Computed properties of PdAuPb4Sb4 (C222)

PdAuPb4Sb4 was built from PdAuSn4Sb4 (C222; itself made from AuSn4 by substitution) by replacing Sn by Pb.

How was it computed?
The geometry is from PBEsol (VASP, 450 eV cutoff) under symmetry constraints. Values from the machine-learned potential MACE-MPA-0 follow a separate relaxation.

Computing times, on virtual CPUs of a shared server
Method | k-points | One run
PBEsol (VASP) | 5×5×5 | 3.3 min on 1 CPU
MACE-MPA-0 | n/a | under 1 s on 1 CPU
One run is the wall time to compute the 10-atom cell from scratch, at fixed geometry with those k-points, plus any analysis of its bands, orbitals and charges, which differs between methods.

A machine-learned potential finds that this structure, once disturbed, distorts and gains at least 57 meV per atom. The density of states is a broadened average over interpolated bands, and can be 20% or more from the value at the Fermi level itself.

What does the calculation predict?
Formation energy (eV/atom): PBEsol gives −0.053, MACE-MPA-0 gives −0.065
Volume per atom (Å³): PBEsol gives 26.37, MACE-MPA-0 gives 28.15
Density of states at E_F (states/eV per atom): PBEsol gives 0.48

It has no band gap in PBEsol.

What is known of its stability?
At 0 K, MACE-MPA-0 finds a vibration that is very soft or unstable.

Where are the atoms?
The crystal is orthorhombic (C222). Its primitive cell in JSON:
{"lattice_angstrom": [[-5.9885, 3.3003, 0.0], [5.9885, 3.3003, 0.0], [0.0, 0.0, -6.6715]], "species": ["Pd", "Pb", "Pb", "Pb", "Pb", "Sb", "Sb", "Sb", "Sb", "Au"], "fractional": [[0.0, 0.0, 0.0], [0.9684, 0.7113, 0.677], [0.7113, 0.9684, 0.323], [0.2887, 0.0316, 0.323], [0.0316, 0.2887, 0.677], [0.4495, 0.1997, 0.8407], [0.5505, 0.8003, 0.8407], [0.8003, 0.5505, 0.1593], [0.1997, 0.4495, 0.1593], [0.5, 0.5, 0.5]]}